Relaxed structures: Fe2PtPdNi2

Films of Fe2PtPdNi2 were cut with (110) or (101) faces. Each has the bulk's composition, and bare surfaces. Indices refer to the conventional cell of the ordered crystal (P4/mmm). The in-plane lattice was held at the bulk's, and all atoms relaxed.

The (110) surface of Fe2PtPdNi2 (P4/mmm), 11.1 Å film, spin-polarized, relaxed in r2SCAN:
36
Lattice="10.789 0 0 0 3.7623 0 0 0 22.2873" pbc="T T F"
Pd 5.395 0 6.324
Pt 0 1.881 6.405
Fe 3.37 1.881 6.53
Fe 7.419 1.881 6.53
Ni 1.836 0 6.656
Ni 8.953 0 6.656
Pd 5.395 1.881 8.233
Pt 0 0 8.336
Fe 3.548 0 8.308
Fe 7.241 0 8.308
Ni 1.841 1.881 8.344
Ni 8.948 1.881 8.344
Fe 3.502 1.881 10.146
Fe 7.287 1.881 10.146
Ni 1.889 0 10.238
Pd 5.395 0 10.199
Ni 8.9 0 10.238
Pt 0 1.881 10.213
Ni 1.889 1.881 12.049
Ni 8.9 1.881 12.049
Pt 0 0 12.074
Fe 3.502 0 12.141
Fe 7.287 0 12.141
Pd 5.395 1.881 12.088
Ni 1.841 0 13.944
Ni 8.948 0 13.944
Pt 0 1.881 13.951
Fe 3.548 1.881 13.979
Fe 7.241 1.881 13.979
Pd 5.395 0 14.055
Ni 1.836 1.881 15.631
Ni 8.953 1.881 15.631
Fe 3.37 0 15.757
Fe 7.419 0 15.757
Pt 0 0 15.882
Pd 5.395 1.881 15.964

The (110) surface of Fe2PtPdNi2 (P4/mmm), 11.1 Å film, spin-polarized, relaxed in PBEsol:
36
Lattice="10.7457 0 0 0 3.714 0 0 0 22.2873" pbc="T T F"
Pd 5.373 0 6.387
Pt 0 1.857 6.435
Fe 3.395 1.857 6.619
Fe 7.351 1.857 6.619
Ni 1.855 0 6.688
Ni 8.89 0 6.688
Pt 0 0 8.344
Pd 5.373 1.857 8.282
Fe 3.529 0 8.371
Fe 7.216 0 8.371
Ni 1.842 1.857 8.388
Ni 8.904 1.857 8.388
Ni 1.876 0 10.23
Pd 5.373 0 10.209
Ni 8.87 0 10.23
Pt 0 1.857 10.218
Fe 3.497 1.857 10.19
Fe 7.249 1.857 10.19
Pt 0 0 12.069
Fe 3.497 0 12.097
Fe 7.249 0 12.097
Ni 1.876 1.857 12.057
Pd 5.373 1.857 12.078
Ni 8.87 1.857 12.057
Ni 1.842 0 13.899
Ni 8.904 0 13.899
Pt 0 1.857 13.944
Fe 3.529 1.857 13.917
Fe 7.216 1.857 13.917
Pd 5.373 0 14.005
Ni 1.855 1.857 15.6
Ni 8.89 1.857 15.6
Fe 3.395 0 15.668
Fe 7.351 0 15.668
Pt 0 0 15.852
Pd 5.373 1.857 15.9

The (101) surface of Fe2PtPdNi2 (P4/mmm), 10.2 Å film, spin-polarized, relaxed in r2SCAN:
24
Lattice="11.1122 0 0 0 2.6604 0 0 0 22.3224" pbc="T T F"
Fe 7.252 0 6.705
Ni 1.392 1.33 6.707
Pt 10.397 0 7.217
Pd 5.004 1.33 7.17
Fe 2.844 0 8.049
Ni 8.413 1.33 8.292
Fe 6.395 0 8.974
Ni 0.91 1.33 9.016
Pd 4.23 1.33 9.836
Pt 9.936 0 9.908
Ni 7.727 1.33 10.646
Fe 2.109 0 10.758
Fe 5.865 0 11.564
Ni 0.248 1.33 11.676
Pt 9.151 0 12.414
Pd 3.745 1.33 12.486
Fe 1.579 0 13.349
Ni 7.064 1.33 13.306
Ni 10.674 1.33 14.031
Fe 5.131 0 14.274
Pt 8.69 0 15.105
Pd 2.971 1.33 15.153
Fe 0.722 0 15.618
Ni 6.582 1.33 15.615

The (101) surface of Fe2PtPdNi2 (P4/mmm), 10.2 Å film, spin-polarized, relaxed in PBEsol:
24
Lattice="11.062 0 0 0 2.6262 0 0 0 22.3224" pbc="T T F"
Fe 7.147 0 6.741
Ni 1.354 1.313 6.748
Pd 4.949 1.313 7.244
Pt 10.325 0 7.271
Fe 2.786 0 8.129
Ni 8.317 1.313 8.31
Fe 6.351 0 9.039
Ni 0.887 1.313 9.086
Pt 9.849 0 9.909
Pd 4.221 1.313 9.86
Ni 7.67 1.313 10.702
Fe 2.126 0 10.767
Fe 5.812 0 11.555
Ni 0.268 1.313 11.621
Pt 9.152 0 12.414
Pd 3.717 1.313 12.463
Ni 7.051 1.313 13.236
Fe 1.587 0 13.284
Ni 10.683 1.313 14.013
Fe 5.152 0 14.193
Pt 8.675 0 15.052
Pd 2.99 1.313 15.079
Fe 0.791 0 15.582
Ni 6.584 1.313 15.575
